Relaxed structures: Sr2Pd6BSi

One point defect at a time was put into Sr2Pd6BSi: Sr vacancy; H interstitial; O interstitial. The perfect cell has 30 atoms. Its lattice was held, and the atoms relaxed.

Sr2Pd6BSi (C2/m), relaxed in r2SCAN:
{"group": "C2/m", "cell": {"a": 10.244, "b": 5.915, "c": 6.878, "beta": 119.77}, "sites": [["B", "2d", 0, 0.5, 0.5], ["Pd", "4i", 0.2383, 0.5, 0.6829], ["Pd", "8j", 0.0275, 0.2342, 0.3168], ["Si", "2a", 0, 0, 0], ["Sr", "4i", 0.2214, 0.5, 0.1644]]}

Sr2Pd6BSi (C2/m), relaxed in PBEsol:
{"group": "C2/m", "cell": {"a": 10.155, "b": 5.863, "c": 6.829, "beta": 119.71}, "sites": [["B", "2d", 0, 0.5, 0.5], ["Pd", "4i", 0.2382, 0.5, 0.6829], ["Pd", "8j", 0.0275, 0.2343, 0.3168], ["Si", "2a", 0, 0, 0], ["Sr", "4i", 0.2215, 0.5, 0.1647]]}

A neutral Sr vacancy in Sr2Pd6BSi (C2/m), 30-atom cell, relaxed in r2SCAN:
29
Lattice="2.9573 1.7074 5.9706 -5.9146 -3.4148 5.9706 0 -10.2444 0" pbc="T T T"
Sr -0.14 -3.324 0.877
Pd 0.084 -8.572 1.839
Pd -1.576 -6.031 1.886
Pd -1.219 -0.704 2.057
B -0.012 -6.828 3.074
Pd -0.03 -4.94 4.034
Pd -2.922 -10.196 4.11
Pd -1.502 -7.899 4.092
Pd 1.57 -7.775 4.085
Pd -1.419 -2.555 4.11
Pd 1.28 -2.473 4.092
Sr -2.956 -5.171 4.952
Si -2.986 -8.543 5.991
Si -5.874 -3.391 5.972
Si -0.02 -3.436 5.991
Sr 0.008 -6.996 6.848
Sr -2.824 -1.631 6.876
Pd -4.427 -9.316 7.845
Pd -1.409 -4.298 7.845
Pd -4.424 -4.178 7.81
Pd -3.054 -6.886 7.856
Pd -1.667 -9.256 7.988
Pd 0.022 -1.938 7.988
B 0.027 0.015 8.848
B -2.962 -5.133 9.044
Pd -1.336 -6.093 10.004
Pd -1.559 -0.9 10.026
Pd -2.991 -3.29 10.055
Sr -2.999 -8.511 10.923

A neutral Sr vacancy in Sr2Pd6BSi (C2/m), 30-atom cell, relaxed in PBEsol:
29
Lattice="2.9314 1.6925 5.9316 -5.8629 -3.3849 5.9316 0 -10.1548 0" pbc="T T T"
Sr -0.128 -3.303 0.881
Pd 0.08 -8.499 1.822
Pd -1.562 -5.972 1.873
Pd -1.217 -0.703 2.041
B -0.01 -6.769 3.043
Pd -0.031 -4.901 4.01
Pd -2.899 -10.109 4.09
Pd -1.491 -7.825 4.058
Pd 1.558 -7.703 4.051
Pd -1.409 -2.533 4.09
Pd 1.272 -2.456 4.058
Sr -2.93 -5.127 4.919
Si -2.946 -8.471 5.949
Si -5.842 -3.373 5.932
Si -0.015 -3.394 5.949
Sr 0.007 -6.921 6.813
Sr -2.808 -1.621 6.845
Pd -4.384 -9.234 7.792
Pd -3.021 -6.829 7.804
Pd -1.395 -4.257 7.792
Pd -4.389 -4.143 7.754
Pd -1.647 -9.18 7.935
Pd 0.021 -1.914 7.935
B 0.024 0.014 8.798
B -2.936 -5.087 8.974
Pd -1.328 -6.039 9.941
Pd -2.961 -3.261 9.983
Pd -1.54 -0.889 9.976
Sr -2.974 -8.437 10.85

A neutral H interstitial in Sr2Pd6BSi (C2/m), 30-atom cell, relaxed in r2SCAN:
{"group": "P-1", "cell": {"a": 6.878, "b": 9.072, "c": 10.244, "alpha": 112.11, "beta": 104.37, "gamma": 101.39}, "sites": [["B", "1d", 0.5, 0, 0], ["B", "2i", 0.1659, 0.6657, 0.3329], ["H", "1f", 0.5, 0, 0.5], ["Pd", "2i", 0.0406, 0.7257, 0.5094], ["Pd", "2i", 0.1143, 0.4298, 0.3344], ["Pd", "2i", 0.1323, 0.4458, 0.8426], ["Pd", "2i", 0.2006, 0.8814, 0.8217], ["Pd", "2i", 0.2226, 0.9038, 0.3343], ["Pd", "2i", 0.2853, 0.6022, 0.1536], ["Pd", "2i", 0.3757, 0.0612, 0.1756], ["Pd", "2i", 0.4418, 0.7606, 0.9993], ["Pd", "2i", 0.4641, 0.784, 0.5094], ["Si", "1e", 0.5, 0.5, 0], ["Si", "2i", 0.1663, 0.1662, 0.3324], ["Sr", "2i", 0.0579, 0.2214, 0.002], ["Sr", "2i", 0.2724, 0.1143, 0.67], ["Sr", "2i", 0.3911, 0.5549, 0.6675]]}

A neutral H interstitial in Sr2Pd6BSi (C2/m), 30-atom cell, relaxed in PBEsol:
{"group": "P-1", "cell": {"a": 6.829, "b": 9.001, "c": 10.155, "alpha": 112.09, "beta": 104.35, "gamma": 101.51}, "sites": [["B", "1d", 0.5, 0, 0], ["B", "2i", 0.1654, 0.6652, 0.3327], ["H", "1f", 0.5, 0, 0.5], ["Pd", "2i", 0.0414, 0.7261, 0.5095], ["Pd", "2i", 0.1135, 0.4293, 0.3344], ["Pd", "2i", 0.1323, 0.447, 0.8433], ["Pd", "2i", 0.2008, 0.8823, 0.8221], ["Pd", "2i", 0.2228, 0.9038, 0.3343], ["Pd", "2i", 0.2863, 0.6028, 0.1544], ["Pd", "2i", 0.376, 0.0612, 0.1758], ["Pd", "2i", 0.4429, 0.7611, 0.9997], ["Pd", "2i", 0.4644, 0.7835, 0.5093], ["Si", "1e", 0.5, 0.5, 0], ["Si", "2i", 0.1663, 0.1661, 0.3326], ["Sr", "2i", 0.0576, 0.2216, 0.002], ["Sr", "2i", 0.2714, 0.1148, 0.67], ["Sr", "2i", 0.3908, 0.555, 0.6677]]}

A neutral O interstitial in Sr2Pd6BSi (C2/m), 30-atom cell, relaxed in r2SCAN:
31
Lattice="2.9573 1.7074 5.9706 -5.9146 -3.4148 5.9706 0 -10.2444 0" pbc="T T T"
Sr -0.196 -3.327 0.97
Pd 0.116 -8.489 1.883
Pd -1.613 -6.125 1.869
Pd -1.008 -0.656 2.01
B -0.084 -6.836 3.214
Pd -3.002 -10.294 4.122
Pd -1.674 -7.866 4.103
Pd 1.672 -7.629 4.077
Pd -0.153 -4.933 4.075
Pd -1.532 -2.528 4.087
Pd 1.225 -2.539 4.104
Sr 0.05 -10.165 4.841
Sr -2.992 -5.197 5.06
Si -5.757 -13.521 5.964
Si -3.16 -8.502 5.999
Si -0.111 -3.445 6.003
Sr -2.844 -11.835 6.949
Sr -0.066 -7.082 6.995
O -0.076 -9.773 7.22
Pd -4.664 -9.248 7.843
Pd -3.207 -6.782 7.832
Pd -1.47 -4.401 7.822
Pd -4.329 -4.106 7.847
Pd -2.079 -9.158 8.116
Pd -0.032 -2.157 8.138
B -0.036 -10.233 8.503
B -3.006 -5.097 9.16
Pd -1.454 -11.051 10.049
Pd -1.441 -6.17 9.993
Pd -2.872 -3.19 10.059
Sr -3.095 -8.474 11.061

A neutral O interstitial in Sr2Pd6BSi (C2/m), 30-atom cell, relaxed in PBEsol:
31
Lattice="2.9314 1.6925 5.9316 -5.8629 -3.3849 5.9316 0 -10.1548 0" pbc="T T T"
Sr -0.204 -3.294 0.97
Pd 0.116 -8.42 1.865
Pd -1.602 -6.073 1.852
Pd -1.027 -0.65 2.008
B -0.08 -6.776 3.172
Pd 1.661 -7.555 4.039
Pd -2.97 -10.193 4.091
Pd -1.654 -7.791 4.07
Pd -0.155 -4.897 4.051
Pd -1.513 -2.505 4.07
Pd 1.218 -2.518 4.073
Sr 0.059 -10.072 4.801
Sr -2.968 -5.153 5.033
Si -5.726 -13.413 5.925
Si -3.116 -8.435 5.962
Si -0.106 -3.405 5.966
Sr -2.81 -11.726 6.909
Sr -0.068 -7.017 6.949
O -0.088 -9.724 7.158
Pd -4.616 -9.16 7.786
Pd -3.182 -6.727 7.779
Pd -1.457 -4.365 7.765
Pd -4.304 -4.067 7.789
Pd -2.042 -9.075 8.081
Pd -0.033 -2.143 8.106
B -0.037 -10.138 8.471
B -2.982 -5.052 9.081
Pd -1.433 -6.112 9.931
Pd -1.439 -10.95 10.001
Pd -2.839 -3.164 9.98
Sr -3.065 -8.396 10.994
